Relaxed structures: Hg3Zn5S5Se3

In Hg3Zn5S5Se3, one Se atom in 9 (next to 4 Hg) was replaced by Br, Sb or I. All runs used one cell of 48 atoms, in which the atoms and the lattice relaxed.

Hg3Zn5S5Se3 (P3m1), relaxed in r2SCAN+D3(BJ):
{"group": "P3m1", "cell": {"a": 3.964, "c": 26.582}, "sites": [["Hg", "1a", 0, 0, 0.7531], ["Hg", "1b", "1/3", "2/3", 0.6075], ["Hg", "1c", "2/3", "1/3", 0.9992], ["S", "1b", "1/3", "2/3", 0.1636], ["S", "1b", "1/3", "2/3", 0.5134], ["S", "1b", "1/3", "2/3", 0.7929], ["S", "1c", "2/3", "1/3", 0.4003], ["S", "1c", "2/3", "1/3", 0.9052], ["Se", "1a", 0, 0, 0.0465], ["Se", "1a", 0, 0, 0.2828], ["Se", "1a", 0, 0, 0.6551], ["Zn", "1a", 0, 0, 0.1377], ["Zn", "1a", 0, 0, 0.3742], ["Zn", "1b", "1/3", "2/3", 0.2507], ["Zn", "1b", "1/3", "2/3", 0.8798], ["Zn", "1c", "2/3", "1/3", 0.4876]]}

Hg3Zn5S5Se3 (P3m1), relaxed in HSE06:
{"group": "P3m1", "cell": {"a": 4.017, "c": 26.667}, "sites": [["Hg", "1a", 0, 0, 0.2463], ["Hg", "1b", "1/3", "2/3", 0.3903], ["Hg", "1c", "2/3", "1/3", 0.0006], ["S", "1b", "1/3", "2/3", 0.2086], ["S", "1b", "1/3", "2/3", 0.4848], ["S", "1b", "1/3", "2/3", 0.8375], ["S", "1c", "2/3", "1/3", 0.0951], ["S", "1c", "2/3", "1/3", 0.599], ["Se", "1a", 0, 0, 0.3449], ["Se", "1a", 0, 0, 0.7176], ["Se", "1a", 0, 0, 0.9556], ["Zn", "1a", 0, 0, 0.6253], ["Zn", "1a", 0, 0, 0.8635], ["Zn", "1b", "1/3", "2/3", 0.1209], ["Zn", "1b", "1/3", "2/3", 0.7495], ["Zn", "1c", "2/3", "1/3", 0.511]]}

Hg3Zn5S5Se3 (P3m1), relaxed in HISS:
{"group": "P3m1", "cell": {"a": 3.989, "c": 26.501}, "sites": [["Hg", "1a", 0, 0, 0.2463], ["Hg", "1b", "1/3", "2/3", 0.3903], ["Hg", "1c", "2/3", "1/3", 0.0007], ["S", "1b", "1/3", "2/3", 0.2087], ["S", "1b", "1/3", "2/3", 0.4846], ["S", "1b", "1/3", "2/3", 0.8374], ["S", "1c", "2/3", "1/3", 0.095], ["S", "1c", "2/3", "1/3", 0.5989], ["Se", "1a", 0, 0, 0.3449], ["Se", "1a", 0, 0, 0.7175], ["Se", "1a", 0, 0, 0.9557], ["Zn", "1a", 0, 0, 0.6253], ["Zn", "1a", 0, 0, 0.8636], ["Zn", "1b", "1/3", "2/3", 0.121], ["Zn", "1b", "1/3", "2/3", 0.7495], ["Zn", "1c", "2/3", "1/3", 0.5109]]}

Br substituting for Se (next to 4 Hg) in Hg3Zn5S5Se3 (P3m1), 1 in 9, spin-polarized, relaxed in r2SCAN:
{"group": "P31m", "cell": {"a": 6.889, "c": 27.092}, "sites": [["Br", "1a", 0, 0, 0.3351], ["Hg", "1a", 0, 0, 0.2208], ["Hg", "2b", "1/3", "2/3", 0.2497], ["Hg", "3c", 0, 0.3322, 0.999], ["Hg", "3c", 0, 0.6517, 0.3971], ["S", "3c", 0, 0.3299, 0.0918], ["S", "3c", 0, 0.3337, 0.6027], ["S", "3c", 0, 0.6501, 0.2032], ["S", "3c", 0, 0.6665, 0.8366], ["S", "3c", 0, 0.6694, 0.4906], ["Se", "1a", 0, 0, 0.7189], ["Se", "1a", 0, 0, 0.952], ["Se", "2b", "1/3", "2/3", 0.3462], ["Se", "2b", "1/3", "2/3", 0.7189], ["Se", "2b", "1/3", "2/3", 0.9525], ["Zn", "1a", 0, 0, 0.6287], ["Zn", "1a", 0, 0, 0.8622], ["Zn", "2b", "1/3", "2/3", 0.6289], ["Zn", "2b", "1/3", "2/3", 0.8626], ["Zn", "3c", 0, 0.335, 0.5167], ["Zn", "3c", 0, 0.6607, 0.1172], ["Zn", "3c", 0, 0.6667, 0.7507]]}

Br substituting for Se (next to 4 Hg) in Hg3Zn5S5Se3 (P3m1), 1 in 9, spin-polarized, relaxed in PBEsol:
{"group": "P31m", "cell": {"a": 6.851, "c": 26.824}, "sites": [["Br", "1a", 0, 0, 0.3357], ["Hg", "1a", 0, 0, 0.2233], ["Hg", "2b", "1/3", "2/3", 0.249], ["Hg", "3c", 0, 0.3323, 0.9993], ["Hg", "3c", 0, 0.6524, 0.3964], ["S", "3c", 0, 0.3305, 0.0923], ["S", "3c", 0, 0.3338, 0.6023], ["S", "3c", 0, 0.6514, 0.204], ["S", "3c", 0, 0.6665, 0.837], ["S", "3c", 0, 0.6696, 0.4898], ["Se", "1a", 0, 0, 0.7187], ["Se", "1a", 0, 0, 0.9526], ["Se", "2b", "1/3", "2/3", 0.3459], ["Se", "2b", "1/3", "2/3", 0.7188], ["Se", "2b", "1/3", "2/3", 0.9532], ["Zn", "1a", 0, 0, 0.628], ["Zn", "1a", 0, 0, 0.8623], ["Zn", "2b", "1/3", "2/3", 0.6282], ["Zn", "2b", "1/3", "2/3", 0.8627], ["Zn", "3c", 0, 0.3352, 0.5158], ["Zn", "3c", 0, 0.6619, 0.1174], ["Zn", "3c", 0, 0.6667, 0.7506]]}

Br substituting for Se (next to 4 Hg) in Hg3Zn5S5Se3 (P3m1), 1 in 9, spin-polarized, relaxed in r2SCAN+D3(BJ):
{"group": "P31m", "cell": {"a": 6.842, "c": 26.988}, "sites": [["Br", "1a", 0, 0, 0.333], ["Hg", "1a", 0, 0, 0.2207], ["Hg", "2b", "1/3", "2/3", 0.2503], ["Hg", "3c", 0, 0.3321, 0.9992], ["Hg", "3c", 0, 0.6566, 0.3971], ["S", "3c", 0, 0.3296, 0.0918], ["S", "3c", 0, 0.3338, 0.6027], ["S", "3c", 0, 0.6487, 0.2032], ["S", "3c", 0, 0.6664, 0.8365], ["S", "3c", 0, 0.6698, 0.4907], ["Se", "1a", 0, 0, 0.7187], ["Se", "1a", 0, 0, 0.9517], ["Se", "2b", "1/3", "2/3", 0.3465], ["Se", "2b", "1/3", "2/3", 0.7189], ["Se", "2b", "1/3", "2/3", 0.9524], ["Zn", "1a", 0, 0, 0.6286], ["Zn", "1a", 0, 0, 0.862], ["Zn", "2b", "1/3", "2/3", 0.6288], ["Zn", "2b", "1/3", "2/3", 0.8625], ["Zn", "3c", 0, 0.3352, 0.5167], ["Zn", "3c", 0, 0.6604, 0.1172], ["Zn", "3c", 0, 0.6667, 0.7507]]}

I substituting for Se (next to 4 Hg) in Hg3Zn5S5Se3 (P3m1), 1 in 9, spin-polarized, relaxed in r2SCAN:
{"group": "P31m", "cell": {"a": 6.901, "c": 27.165}, "sites": [["Hg", "1a", 0, 0, 0.2167], ["Hg", "2b", "1/3", "2/3", 0.2492], ["Hg", "3c", 0, 0.3321, 0.9983], ["Hg", "3c", 0, 0.6395, 0.399], ["I", "1a", 0, 0, 0.3337], ["S", "3c", 0, 0.3293, 0.0908], ["S", "3c", 0, 0.3335, 0.6036], ["S", "3c", 0, 0.6487, 0.2019], ["S", "3c", 0, 0.6664, 0.8366], ["S", "3c", 0, 0.6686, 0.4919], ["Se", "1a", 0, 0, 0.7194], ["Se", "1a", 0, 0, 0.9515], ["Se", "2b", "1/3", "2/3", 0.3464], ["Se", "2b", "1/3", "2/3", 0.7194], ["Se", "2b", "1/3", "2/3", 0.9522], ["Zn", "1a", 0, 0, 0.6295], ["Zn", "1a", 0, 0, 0.862], ["Zn", "2b", "1/3", "2/3", 0.6295], ["Zn", "2b", "1/3", "2/3", 0.8625], ["Zn", "3c", 0, 0.3348, 0.5178], ["Zn", "3c", 0, 0.6595, 0.1161], ["Zn", "3c", 0, 0.6666, 0.751]]}

I substituting for Se (next to 4 Hg) in Hg3Zn5S5Se3 (P3m1), 1 in 9, spin-polarized, relaxed in PBEsol:
{"group": "P31m", "cell": {"a": 6.861, "c": 26.896}, "sites": [["Hg", "1a", 0, 0, 0.2191], ["Hg", "2b", "1/3", "2/3", 0.2486], ["Hg", "3c", 0, 0.3321, 0.9986], ["Hg", "3c", 0, 0.6412, 0.3983], ["I", "1a", 0, 0, 0.3343], ["S", "3c", 0, 0.3299, 0.0913], ["S", "3c", 0, 0.3335, 0.6031], ["S", "3c", 0, 0.6497, 0.2028], ["S", "3c", 0, 0.6664, 0.837], ["S", "3c", 0, 0.6687, 0.4911], ["Se", "1a", 0, 0, 0.7192], ["Se", "1a", 0, 0, 0.9521], ["Se", "2b", "1/3", "2/3", 0.3461], ["Se", "2b", "1/3", "2/3", 0.7192], ["Se", "2b", "1/3", "2/3", 0.9528], ["Zn", "1a", 0, 0, 0.6288], ["Zn", "1a", 0, 0, 0.8621], ["Zn", "2b", "1/3", "2/3", 0.6289], ["Zn", "2b", "1/3", "2/3", 0.8626], ["Zn", "3c", 0, 0.335, 0.5169], ["Zn", "3c", 0, 0.6608, 0.1164], ["Zn", "3c", 0, 0.6666, 0.7509]]}

I substituting for Se (next to 4 Hg) in Hg3Zn5S5Se3 (P3m1), 1 in 9, spin-polarized, relaxed in r2SCAN+D3(BJ):
{"group": "P31m", "cell": {"a": 6.854, "c": 27.06}, "sites": [["Hg", "1a", 0, 0, 0.2164], ["Hg", "2b", "1/3", "2/3", 0.2497], ["Hg", "3c", 0, 0.3319, 0.9985], ["Hg", "3c", 0, 0.6424, 0.3992], ["I", "1a", 0, 0, 0.3324], ["S", "3c", 0, 0.329, 0.0908], ["S", "3c", 0, 0.3336, 0.6036], ["S", "3c", 0, 0.6473, 0.2019], ["S", "3c", 0, 0.6663, 0.8365], ["S", "3c", 0, 0.669, 0.492], ["Se", "1a", 0, 0, 0.7192], ["Se", "1a", 0, 0, 0.9512], ["Se", "2b", "1/3", "2/3", 0.3465], ["Se", "2b", "1/3", "2/3", 0.7193], ["Se", "2b", "1/3", "2/3", 0.952], ["Zn", "1a", 0, 0, 0.6294], ["Zn", "1a", 0, 0, 0.8618], ["Zn", "2b", "1/3", "2/3", 0.6295], ["Zn", "2b", "1/3", "2/3", 0.8624], ["Zn", "3c", 0, 0.3351, 0.5179], ["Zn", "3c", 0, 0.6593, 0.1161], ["Zn", "3c", 0, 0.6666, 0.751]]}
